Relaxed structures: NbMo2

Films of NbMo2 with (10-10) faces were cut to different thicknesses. Each has the bulk's composition, and bare surfaces. Indices refer to the conventional cell of the ordered crystal (P-3m1). On the cubic axes of the simpler crystal in which Nb and Mo aren't told apart, (10-10) is of the type {211}. The in-plane lattice was held at the bulk's, and all atoms relaxed.

NbMo2 (P-3m1), relaxed in r2SCAN (VASP):
{"group": "P-3m1", "cell": {"a": 4.514, "c": 5.559}, "sites": [["Mo", "1a", 0, 0, 0], ["Mo", "1b", 0, 0, 0.5], ["Mo", "2d", "1/3", "2/3", 0.1639], ["Nb", "2d", "1/3", "2/3", 0.6666]]}

NbMo2 (P-3m1), relaxed in PBEsol (GPAW):
{"group": "P-3m1", "cell": {"a": 4.477, "c": 5.508}, "sites": [["Mo", "1a", 0, 0, 0], ["Mo", "1b", 0, 0, 0.5], ["Mo", "2d", "1/3", "2/3", 0.1642], ["Nb", "2d", "1/3", "2/3", 0.667]]}

The (10-10) surface of NbMo2 (P-3m1), 3.9 Å film, relaxed in r2SCAN (VASP):
6
Lattice="4.5145 0 0 0 5.5587 0 0 0 15.5862" pbc="T T F"
Nb 0 3.733 6.578
Mo 0 1.011 6.765
Mo 2.257 0 7.793
Mo 2.257 2.779 7.793
Mo 0 4.547 8.821
Nb 0 1.825 9.008

The (10-10) surface of NbMo2 (P-3m1), 3.9 Å film, relaxed in PBEsol (GPAW):
6
Lattice="4.4773 0 0 0 5.5079 0 0 0 15.5862" pbc="T T F"
Nb 0 3.698 6.594
Mo 0 0.992 6.759
Mo 2.239 0 7.793
Mo 2.239 2.754 7.793
Mo 0 4.516 8.827
Nb 0 1.81 8.992

The (10-10) surface of NbMo2 (P-3m1), 7.8 Å film, relaxed in r2SCAN (VASP):
12
Lattice="4.5145 0 0 0 5.5587 0 0 0 19.4656" pbc="T T F"
Nb 0 3.814 6.583
Mo 0 0.926 6.671
Mo 2.257 2.831 7.737
Mo 2.257 0.009 7.792
Nb 0 1.843 9.061
Mo 0 4.624 9.084
Mo 2.257 0.935 10.382
Nb 2.257 3.716 10.404
Mo 0 2.728 11.728
Mo 0 5.55 11.674
Mo 2.257 4.633 12.795
Nb 2.257 1.744 12.882

The (10-10) surface of NbMo2 (P-3m1), 7.8 Å film, relaxed in PBEsol (GPAW):
12
Lattice="4.4773 0 0 0 5.5079 0 0 0 19.4656" pbc="T T F"
Nb 0 3.764 6.608
Mo 0 0.928 6.698
Mo 2.239 0.013 7.805
Mo 2.239 2.799 7.759
Nb 0 1.827 9.075
Mo 0 4.581 9.086
Mo 2.239 0.926 10.379
Nb 2.239 3.681 10.39
Mo 0 2.709 11.707
Mo 0 5.495 11.661
Mo 2.239 4.58 12.768
Nb 2.239 1.744 12.857

The (10-10) surface of NbMo2 (P-3m1), 11.6 Å film, relaxed in r2SCAN (VASP):
18
Lattice="4.5145 0 0 0 5.5587 0 0 0 23.3449" pbc="T T F"
Nb 0 3.808 6.57
Mo 0 0.915 6.655
Mo 2.257 2.826 7.74
Mo 2.257 0.01 7.787
Nb 0 1.845 9.046
Mo 0 4.625 9.057
Mo 2.257 0.907 10.363
Nb 2.257 3.703 10.368
Mo 0 0 11.672
Mo 0 2.779 11.672
Nb 2.257 1.856 12.976
Mo 2.257 4.652 12.982
Mo 0 0.933 14.287
Nb 0 3.713 14.299
Mo 2.257 2.733 15.605
Mo 2.257 5.549 15.558
Mo 0 4.644 16.69
Nb 0 1.75 16.775

The (10-10) surface of NbMo2 (P-3m1), 11.6 Å film, relaxed in PBEsol (GPAW):
18
Lattice="4.4773 0 0 0 5.5079 0 0 0 23.3449" pbc="T T F"
Nb 0 3.764 6.612
Mo 0 0.916 6.696
Mo 2.239 0.011 7.813
Mo 2.239 2.796 7.774
Nb 0 1.829 9.074
Mo 0 4.582 9.08
Mo 2.239 0.901 10.375
Nb 2.239 3.672 10.379
Mo 0 0 11.672
Mo 0 2.754 11.672
Nb 2.239 1.836 12.966
Mo 2.239 4.607 12.97
Mo 0 0.926 14.265
Nb 0 3.679 14.271
Mo 2.239 5.497 15.532
Mo 2.239 2.712 15.571
Mo 0 4.592 16.649
Nb 0 1.744 16.733

The (10-10) surface of NbMo2 (P-3m1), 15.5 Å film, relaxed in r2SCAN (VASP):
24
Lattice="4.5145 0 0 0 5.5587 0 0 0 27.2242" pbc="T T F"
Nb 0 3.831 6.562
Mo 0 0.943 6.653
Mo 2.257 2.839 7.736
Mo 2.257 0.023 7.78
Nb 0 1.862 9.037
Mo 0 4.641 9.046
Mo 2.257 0.919 10.35
Nb 2.257 3.717 10.36
Mo 0 0.011 11.664
Mo 0 2.784 11.671
Nb 2.257 1.855 12.964
Mo 2.257 4.655 12.963
Mo 0 0.904 14.261
Nb 0 3.704 14.26
Mo 2.257 2.775 15.553
Mo 2.257 5.548 15.561
Nb 0 1.842 16.864
Mo 0 4.639 16.874
Mo 2.257 0.918 18.179
Nb 2.257 3.697 18.188
Mo 0 5.536 19.444
Mo 0 2.72 19.488
Mo 2.257 4.616 20.571
Nb 2.257 1.727 20.662

The (10-10) surface of NbMo2 (P-3m1), 15.5 Å film, relaxed in PBEsol (GPAW):
24
Lattice="4.4773 0 0 0 5.5079 0 0 0 27.2242" pbc="T T F"
Nb 0 3.778 6.61
Mo 0 0.933 6.702
Mo 2.239 0.019 7.814
Mo 2.239 2.806 7.776
Nb 0 1.841 9.073
Mo 0 4.594 9.078
Mo 2.239 0.91 10.374
Nb 2.239 3.682 10.382
Mo 0 0.008 11.676
Mo 0 2.757 11.684
Nb 2.239 1.835 12.969
Mo 2.239 4.61 12.968
Mo 0 0.898 14.257
Nb 0 3.673 14.256
Mo 2.239 2.751 15.54
Mo 2.239 5.5 15.548
Nb 0 1.826 16.842
Mo 0 4.598 16.85
Mo 2.239 0.914 18.146
Nb 2.239 3.667 18.151
Mo 0 2.702 19.448
Mo 0 5.489 19.41
Mo 2.239 4.575 20.522
Nb 2.239 1.73 20.614
